Relaxed structures: IrSF

In IrSF, every Ir atom was replaced by Co or Ru. Each began in the structure of IrSF, and the atoms and the lattice relaxed within its symmetry.

IrSF (P3m1), relaxed in r2SCAN+rVV10 (our DFT code):
{"group": "P3m1", "cell": {"a": 3.35, "c": 4.696}, "sites": [["F", "1a", 0, 0, 0.7451], ["Ir", "1b", "1/3", "2/3", 0.997], ["S", "1c", "2/3", "1/3", 0.238]]}

IrSF (P3m1), relaxed in optB86b-vdW (VASP):
{"group": "P3m1", "cell": {"a": 3.359, "c": 4.757}, "sites": [["F", "1a", 0, 0, 0.7395], ["Ir", "1b", "1/3", "2/3", 0.9995], ["S", "1c", "2/3", "1/3", 0.2411]]}

IrSF (P3m1), relaxed in LDA (SIESTA):
{"group": "P3m1", "cell": {"a": 3.309, "c": 4.451}, "sites": [["F", "1a", 0, 0, 0.728], ["Ir", "1b", "1/3", "2/3", 0.9969], ["S", "1c", "2/3", "1/3", 0.2553]]}

CoSF (P3m1), relaxed in r2SCAN+rVV10 (our DFT code):
{"group": "P3m1", "cell": {"a": 3.067, "c": 4.977}, "sites": [["Co", "1b", "1/3", "2/3", 0.9863], ["F", "1a", 0, 0, 0.7692], ["S", "1c", "2/3", "1/3", 0.2245]]}

CoSF (P3m1), relaxed in rVV10 (our DFT code):
{"group": "P3m1", "cell": {"a": 3.128, "c": 4.91}, "sites": [["Co", "1b", "1/3", "2/3", 0.9902], ["F", "1a", 0, 0, 0.7601], ["S", "1c", "2/3", "1/3", 0.2298]]}

CoSF (P3m1), relaxed in optB86b-vdW (VASP):
{"group": "P3m1", "cell": {"a": 3.08, "c": 4.914}, "sites": [["Co", "1b", "1/3", "2/3", 0.9905], ["F", "1a", 0, 0, 0.7608], ["S", "1c", "2/3", "1/3", 0.2288]]}

RuSF (P3m1), spin-polarized, relaxed in rVV10 (our DFT code):
{"group": "P3m1", "cell": {"a": 3.445, "c": 4.614}, "sites": [["F", "1a", 0, 0, 0.7433], ["Ru", "1b", "1/3", "2/3", 0.0068], ["S", "1c", "2/3", "1/3", 0.2299]]}

RuSF (P3m1), spin-polarized, relaxed in optB86b-vdW (VASP):
{"group": "P3m1", "cell": {"a": 3.387, "c": 4.646}, "sites": [["F", "1a", 0, 0, 0.7431], ["Ru", "1b", "1/3", "2/3", 0.0076], ["S", "1c", "2/3", "1/3", 0.2294]]}

RuSF (P3m1), spin-polarized, relaxed in LDA (SIESTA):
{"group": "P3m1", "cell": {"a": 3.345, "c": 4.417}, "sites": [["F", "1a", 0, 0, 0.7349], ["Ru", "1b", "1/3", "2/3", 0.0048], ["S", "1c", "2/3", "1/3", 0.2404]]}

CoSF (P3m1), held on the lattice of IrSF, relaxed in r2SCAN+rVV10 (our DFT code):
{"group": "P3m1", "cell": {"a": 3.35, "c": 4.697}, "sites": [["Co", "1b", "1/3", "2/3", 0.9824], ["F", "1a", 0, 0, 0.7819], ["S", "1c", "2/3", "1/3", 0.2158]]}

CoSF (P3m1), held on the lattice of IrSF, relaxed in rVV10 (our DFT code):
{"group": "P3m1", "cell": {"a": 3.412, "c": 4.714}, "sites": [["Co", "1b", "1/3", "2/3", 0.9867], ["F", "1a", 0, 0, 0.7771], ["S", "1c", "2/3", "1/3", 0.2163]]}

CoSF (P3m1), held on the lattice of IrSF, relaxed in optB86b-vdW (VASP):
{"group": "P3m1", "cell": {"a": 3.36, "c": 4.756}, "sites": [["Co", "1b", "1/3", "2/3", 0.9865], ["F", "1a", 0, 0, 0.7799], ["S", "1c", "2/3", "1/3", 0.2137]]}
